Relaxed structures: Fe2AgS3

In Fe2AgS3, one Ag atom in 4 was replaced by Zn or Cd. All runs used one cell of 24 atoms, in which the atoms and the lattice relaxed.

Fe2AgS3 (Cmce), relaxed in r2SCAN+rVV10:
{"group": "Cmce", "cell": {"a": 10.699, "b": 6.323, "c": 12.315}, "sites": [["Ag", "8f", 0, 0.1472, 0.7808], ["Fe", "16g", 0.1672, 0.1678, 0.5601], ["S", "8f", 0, 0.1781, 0.1032], ["S", "16g", 0.1771, 0.1529, 0.3877]]}

Fe2AgS3 (Cmce), relaxed in HISS:
{"group": "Cmce", "cell": {"a": 10.865, "b": 6.637, "c": 12.49}, "sites": [["Ag", "8f", 0, 0.1251, 0.8011], ["Fe", "16g", 0.1699, 0.1577, 0.5616], ["S", "8f", 0, 0.2215, 0.117], ["S", "16g", 0.1772, 0.151, 0.3933]]}

Zn substituting for Ag in Fe2AgS3 (Cmce), 1 in 4, relaxed in r2SCAN:
24
Lattice="5.3118 -3.1404 0.0379 5.3118 3.1404 -0.0379 0 -0.1558 12.7198" pbc="T T T"
Fe 3.524 -1.08 0.832
Fe 7.099 -1.08 0.832
S 5.312 -2.115 1.315
S 3.481 0.962 1.43
S 7.143 0.962 1.43
Ag 5.312 2.235 2.894
Ag 5.312 -0.968 3.486
S 1.85 0.98 4.95
S 8.773 0.98 4.95
S 5.312 1.039 5.037
Fe 1.768 -1.052 5.579
Fe 8.856 -1.052 5.579
Fe 3.532 -2.091 7.101
Fe 7.092 -2.091 7.101
S 1.842 -0.973 7.736
S 8.782 -0.973 7.736
S 5.312 -1.252 8.019
Zn 5.312 0.971 8.674
Ag 5.312 -2.413 10.217
S 5.312 1.522 10.939
S 3.41 -1.175 11.414
S 7.214 -1.175 11.414
Fe 3.557 0.844 12.025
Fe 7.067 0.844 12.025

Zn substituting for Ag in Fe2AgS3 (Cmce), 1 in 4, relaxed in PBEsol:
24
Lattice="5.1673 -3.0998 0.0398 5.1673 3.0998 -0.0398 0 -0.1634 12.5686" pbc="T T T"
Fe 3.476 -1.075 0.891
Fe 6.859 -1.075 0.891
S 5.167 -2.279 1.26
S 3.397 0.962 1.505
S 6.938 0.962 1.505
Ag 5.167 2.186 3.014
Ag 5.167 -0.957 3.292
S 1.798 0.991 4.785
S 8.537 0.991 4.785
S 5.167 0.84 5.039
Fe 1.668 -1.027 5.443
Fe 8.666 -1.027 5.443
Fe 3.453 -2.032 6.927
Fe 6.881 -2.032 6.927
S 1.787 -0.93 7.586
S 8.547 -0.93 7.586
S 5.167 -1.21 7.929
Zn 5.167 1.004 8.592
Ag 5.167 -2.373 10.074
S 5.167 1.543 10.844
S 3.346 -1.177 11.33
S 6.989 -1.177 11.33
Fe 3.475 0.829 11.962
Fe 6.86 0.829 11.962

Zn substituting for Ag in Fe2AgS3 (Cmce), 1 in 4, relaxed in r2SCAN+rVV10:
24
Lattice="5.2755 -3.1317 0.0391 5.2755 3.1317 -0.0391 0 -0.1631 12.474" pbc="T T T"
Fe 3.517 -1.086 0.847
Fe 7.034 -1.086 0.847
S 5.276 -2.196 1.238
S 3.451 0.953 1.459
S 7.1 0.953 1.459
Ag 5.276 2.242 2.908
Ag 5.276 -0.943 3.347
S 1.845 0.976 4.796
S 8.706 0.976 4.796
S 5.276 0.961 4.995
Fe 1.74 -1.048 5.444
Fe 8.811 -1.048 5.444
Fe 3.505 -2.077 6.946
Fe 7.046 -2.077 6.946
S 1.834 -0.955 7.602
S 8.717 -0.955 7.602
S 5.276 -1.22 7.833
Zn 5.276 0.981 8.511
Ag 5.276 -2.415 9.998
S 5.276 1.53 10.759
S 3.387 -1.176 11.181
S 7.164 -1.176 11.181
Fe 3.526 0.833 11.813
Fe 7.025 0.833 11.813

Zn substituting for Ag in Fe2AgS3 (Cmce), 1 in 4, relaxed in HSE06:
24
Lattice="5.3644 -3.2433 0.0268 5.3644 3.2433 -0.0268 0 -0.1162 12.7023" pbc="T T T"
Fe 3.54 -1.06 0.785
Fe 7.189 -1.06 0.785
S 3.505 0.999 1.325
S 7.224 0.999 1.325
S 5.364 -1.917 1.447
Ag 5.364 2.394 2.626
Ag 5.364 -0.903 3.714
S 5.364 1.336 4.863
S 1.871 0.984 5.049
S 8.858 0.984 5.049
Fe 1.826 -1.071 5.614
Fe 8.903 -1.071 5.614
Fe 1.826 1.011 7.148
Fe 8.903 1.011 7.148
S 1.84 -1.053 7.748
S 8.888 -1.053 7.748
S 5.364 -1.39 8.024
Zn 5.364 0.873 8.644
Ag 5.364 -2.527 10.279
S 5.364 1.557 10.905
S 3.454 -1.131 11.366
S 7.275 -1.131 11.366
Fe 3.543 0.91 11.927
Fe 7.186 0.91 11.927

Zn substituting for Ag in Fe2AgS3 (Cmce), 1 in 4, relaxed in HISS:
24
Lattice="5.3965 -3.2406 0.0739 5.3965 3.2406 -0.0739 0 -0.2997 13.2733" pbc="T T T"
Fe 3.612 -1.024 0.965
Fe 7.181 -1.024 0.965
S 5.397 -2.155 1.453
S 3.421 1.017 1.559
S 7.372 1.017 1.559
Ag 5.397 2.397 2.926
Ag 5.397 -1.094 3.726
S 5.397 1.055 5.012
S 1.737 0.831 5.216
S 9.056 0.831 5.216
Fe 3.533 1.982 5.68
Fe 7.26 1.982 5.68
Fe 3.694 -2.355 7.445
Fe 7.099 -2.355 7.445
S 1.867 -1.238 7.954
S 8.926 -1.238 7.954
S 5.397 -1.522 8.545
Zn 5.397 0.82 8.814
Ag 5.397 -2.481 10.939
S 5.397 1.503 11.029
S 3.437 -1.211 12.088
S 7.356 -1.211 12.088
Fe 3.822 0.939 12.51
Fe 6.971 0.939 12.51

Cd substituting for Ag in Fe2AgS3 (Cmce), 1 in 4, relaxed in r2SCAN:
24
Lattice="5.3431 -3.1699 0.0246 5.3431 3.1699 -0.0246 0 -0.1121 12.8974" pbc="T T T"
Fe 3.552 -1.084 0.885
Fe 7.134 -1.084 0.885
S 5.343 -2.106 1.382
S 3.475 0.961 1.489
S 7.212 0.961 1.489
Ag 5.343 2.231 2.904
Ag 5.343 -0.908 3.531
S 1.866 1.003 4.934
S 8.82 1.003 4.934
S 5.343 1.099 5.095
Fe 1.795 -1.035 5.569
Fe 8.891 -1.035 5.569
Fe 3.563 -2.09 7.072
Fe 7.123 -2.09 7.072
S 1.934 -0.922 7.719
S 8.752 -0.922 7.719
S 5.343 -1.437 8.12
Cd 5.343 0.959 8.882
Ag 5.343 -2.387 10.429
S 5.343 1.644 11.323
S 3.438 -1.123 11.639
S 7.248 -1.123 11.639
Fe 3.55 0.9 12.269
Fe 7.136 0.9 12.269

Cd substituting for Ag in Fe2AgS3 (Cmce), 1 in 4, relaxed in PBEsol:
24
Lattice="5.1847 -3.1137 0.047 5.1847 3.1137 -0.047 0 -0.2018 12.839" pbc="T T T"
Fe 3.501 -1.097 0.956
Fe 6.868 -1.097 0.956
S 5.185 -2.304 1.341
S 3.383 0.943 1.565
S 6.987 0.943 1.565
Ag 5.185 2.161 3.043
Ag 5.185 -0.92 3.341
S 1.79 0.994 4.8
S 8.579 0.994 4.8
S 5.185 0.874 5.111
Fe 1.698 -1.027 5.475
Fe 8.672 -1.027 5.475
Fe 3.49 -2.031 6.956
Fe 6.879 -2.031 6.956
S 1.862 -0.89 7.608
S 8.508 -0.89 7.608
S 5.185 -1.407 8.13
Cd 5.185 0.991 8.876
Ag 5.185 -2.454 10.344
S 5.185 1.566 11.338
S 3.377 -1.242 11.66
S 6.992 -1.242 11.66
Fe 3.456 0.772 12.299
Fe 6.913 0.772 12.299

Cd substituting for Ag in Fe2AgS3 (Cmce), 1 in 4, relaxed in r2SCAN+rVV10:
24
Lattice="5.3021 -3.1582 0.0323 5.3021 3.1582 -0.0323 0 -0.1447 12.6671" pbc="T T T"
Fe 3.544 -1.09 0.899
Fe 7.061 -1.09 0.899
S 5.302 -2.192 1.306
S 3.443 0.953 1.514
S 7.161 0.953 1.514
Ag 5.302 2.24 2.928
Ag 5.302 -0.892 3.389
S 1.853 0.989 4.786
S 8.751 0.989 4.786
S 5.302 1.005 5.057
Fe 1.766 -1.042 5.443
Fe 8.838 -1.042 5.443
Fe 3.534 -2.082 6.929
Fe 7.071 -2.082 6.929
S 1.921 -0.91 7.593
S 8.683 -0.91 7.593
S 5.302 -1.421 7.964
Cd 5.302 0.953 8.731
Ag 5.302 -2.426 10.227
S 5.302 1.629 11.16
S 3.414 -1.153 11.421
S 7.19 -1.153 11.421
Fe 3.52 0.861 12.069
Fe 7.085 0.861 12.069

Cd substituting for Ag in Fe2AgS3 (Cmce), 1 in 4, relaxed in HSE06:
24
Lattice="5.4 -3.2865 0.0132 5.4 3.2865 -0.0132 0 -0.0711 12.7421" pbc="T T T"
Fe 3.561 -1.069 0.829
Fe 7.239 -1.069 0.829
S 3.503 0.993 1.382
S 7.297 0.993 1.382
S 5.4 -1.907 1.48
Ag 5.4 2.437 2.616
Ag 5.4 -0.846 3.734
S 5.4 1.393 4.871
S 1.883 1.015 4.976
S 8.917 1.015 4.976
Fe 1.861 -1.047 5.542
Fe 8.939 -1.047 5.542
Fe 1.835 1.049 7.073
Fe 8.965 1.049 7.073
S 1.938 -0.995 7.677
S 8.862 -0.995 7.677
S 5.4 -1.569 8.056
Cd 5.4 0.857 8.692
Ag 5.4 -2.523 10.408
S 5.4 1.662 11.134
S 3.471 -1.086 11.451
S 7.329 -1.086 11.451
Fe 3.553 0.96 12.027
Fe 7.247 0.96 12.027
